Relaxed structures: NaBa2O6I

In NaBa2O6I, every Na atom was replaced by Li or K. Each began in the structure of NaBa2O6I, and the atoms and the lattice relaxed within its symmetry.

NaBa2O6I (Fm-3m), relaxed in HSE06:
{"group": "Fm-3m", "cell": {"a": 8.348}, "sites": [["Ba", "8c", 0.25, 0.25, 0.25], ["I", "4b", 0, 0, 0.5], ["Na", "4a", 0, 0, 0], ["O", "24e", 0, 0, 0.2759]]}

NaBa2O6I (Fm-3m), relaxed in r2SCAN:
{"group": "Fm-3m", "cell": {"a": 8.344}, "sites": [["Ba", "8c", 0.25, 0.25, 0.25], ["I", "4b", 0, 0, 0.5], ["Na", "4a", 0, 0, 0], ["O", "24e", 0, 0, 0.2744]]}

LiBa2O6I (Fm-3m), relaxed in HSE06:
{"group": "Fm-3m", "cell": {"a": 8.193}, "sites": [["Ba", "8c", 0.25, 0.25, 0.25], ["I", "4b", 0, 0, 0.5], ["Li", "4a", 0, 0, 0], ["O", "24e", 0, 0, 0.271]]}

LiBa2O6I (Fm-3m), relaxed in r2SCAN:
{"group": "Fm-3m", "cell": {"a": 8.199}, "sites": [["Ba", "8c", 0.25, 0.25, 0.25], ["I", "4b", 0, 0, 0.5], ["Li", "4a", 0, 0, 0], ["O", "24e", 0, 0, 0.2696]]}

KBa2O6I (Fm-3m), unstable to distortion according to a learned potential, relaxed in HSE06:
{"group": "Fm-3m", "cell": {"a": 8.637}, "sites": [["Ba", "8c", 0.25, 0.25, 0.25], ["I", "4b", 0, 0, 0.5], ["K", "4a", 0, 0, 0], ["O", "24e", 0, 0, 0.2838]]}

KBa2O6I (Fm-3m), unstable to distortion according to a learned potential, relaxed in r2SCAN:
{"group": "Fm-3m", "cell": {"a": 8.635}, "sites": [["Ba", "8c", 0.25, 0.25, 0.25], ["I", "4b", 0, 0, 0.5], ["K", "4a", 0, 0, 0], ["O", "24e", 0, 0, 0.2825]]}
